Relaxed structures: YbCr2Si2

Films of YbCr2Si2 with (100) faces were cut to different thicknesses. Each has the bulk's composition, and bare surfaces. The in-plane lattice was held at the bulk's, and all atoms relaxed.

YbCr2Si2 (I4/mmm), spin-polarized, relaxed in PBEsol (our DFT code):
{"group": "I4/mmm", "cell": {"a": 3.715, "c": 10.828}, "sites": [["Cr", "4d", 0, 0.5, 0.25], ["Si", "4e", 0, 0, 0.3883], ["Yb", "2a", 0, 0, 0]]}

YbCr2Si2 (I4/mmm), spin-polarized, relaxed in r2SCAN (VASP):
{"group": "I4/mmm", "cell": {"a": 3.797, "c": 10.836}, "sites": [["Cr", "4d", 0, 0.5, 0.25], ["Si", "4e", 0, 0, 0.385], ["Yb", "2a", 0, 0, 0]]}

The (100) surface of YbCr2Si2 (I4/mmm), 3.7 Å film, spin-polarized, relaxed in PBEsol (our DFT code):
10
Lattice="10.8276 0 0 0 3.7146 0 0 0 14.8573" pbc="T T F"
Si 1.196 1.857 6.257
Si 9.632 1.857 6.257
Yb 5.414 1.857 6.672
Cr 2.69 0 6.777
Cr 8.137 0 6.777
Cr 2.723 1.857 8.08
Cr 8.104 1.857 8.08
Yb 0 0 8.185
Si 4.218 0 8.6
Si 6.61 0 8.6

The (100) surface of YbCr2Si2 (I4/mmm), 3.7 Å film, spin-polarized, relaxed in r2SCAN (VASP) (doubtful):
10
Lattice="10.836 0 0 0 3.7969 0 0 0 14.8573" pbc="T T F"
Cr 2.685 0 6.347
Cr 8.151 0 6.347
Yb 5.418 1.898 6.373
Si 1.171 1.898 6.562
Si 9.665 1.898 6.562
Si 4.247 0 8.296
Si 6.589 0 8.296
Yb 0 0 8.484
Cr 2.733 1.898 8.51
Cr 8.103 1.898 8.51

The (100) surface of YbCr2Si2 (I4/mmm), 5.6 Å film, spin-polarized, relaxed in PBEsol (our DFT code) (doubtful):
15
Lattice="10.8276 0 0 0 3.7146 0 0 0 16.7147" pbc="T T F"
Si 1.19 1.857 6.402
Yb 5.414 1.857 6.415
Si 9.638 1.857 6.402
Cr 2.653 0 6.652
Cr 8.175 0 6.652
Yb 0 0 8.357
Si 4.27 0 8.357
Si 6.558 0 8.357
Cr 2.7 1.857 8.357
Cr 8.127 1.857 8.357
Cr 2.653 0 10.063
Cr 8.175 0 10.063
Si 1.19 1.857 10.312
Yb 5.414 1.857 10.299
Si 9.638 1.857 10.312

The (100) surface of YbCr2Si2 (I4/mmm), 5.6 Å film, spin-polarized, relaxed in r2SCAN (VASP) (doubtful):
15
Lattice="10.836 0 0 0 3.7969 0 0 0 16.7147" pbc="T T F"
Cr 2.711 0 6.267
Cr 8.125 0 6.267
Si 1.178 1.898 6.303
Si 9.658 1.898 6.303
Yb 5.418 1.898 6.373
Yb 0 0 8.357
Si 4.154 0 8.357
Si 6.682 0 8.357
Cr 2.594 1.898 8.357
Cr 8.242 1.898 8.357
Yb 5.418 1.898 10.342
Cr 2.711 0 10.448
Cr 8.125 0 10.448
Si 1.178 1.898 10.412
Si 9.658 1.898 10.412

The (100) surface of YbCr2Si2 (I4/mmm), 7.4 Å film, spin-polarized, relaxed in PBEsol (our DFT code) (doubtful):
20
Lattice="10.8276 0 0 0 3.7146 0 0 0 18.572" pbc="T T F"
Si 1.201 1.857 6.276
Si 9.627 1.857 6.276
Yb 5.414 1.857 6.518
Cr 2.685 0 6.687
Cr 8.142 0 6.687
Yb 0 0 8.185
Cr 2.71 1.857 8.231
Cr 8.117 1.857 8.231
Si 4.227 0 8.504
Si 6.6 0 8.504
Si 1.187 1.857 10.068
Si 9.641 1.857 10.068
Cr 2.704 0 10.341
Cr 8.124 0 10.341
Yb 5.414 1.857 10.387
Cr 2.728 1.857 11.885
Cr 8.099 1.857 11.885
Yb 0 0 12.054
Si 4.213 0 12.296
Si 6.614 0 12.296

The (100) surface of YbCr2Si2 (I4/mmm), 7.4 Å film, spin-polarized, relaxed in r2SCAN (VASP) (doubtful):
20
Lattice="10.836 0 0 0 3.7969 0 0 0 18.572" pbc="T T F"
Cr 2.691 0 6.13
Cr 8.145 0 6.13
Si 1.172 1.898 6.233
Si 9.664 1.898 6.233
Yb 5.418 1.898 6.319
Si 4.134 0 8.209
Si 6.702 0 8.209
Cr 2.62 1.898 8.232
Cr 8.216 1.898 8.232
Yb 0 0 8.275
Cr 2.798 0 10.34
Cr 8.038 0 10.34
Yb 5.418 1.898 10.297
Si 1.284 1.898 10.363
Si 9.552 1.898 10.363
Yb 0 0 12.253
Si 4.246 0 12.339
Si 6.59 0 12.339
Cr 2.727 1.898 12.442
Cr 8.109 1.898 12.442
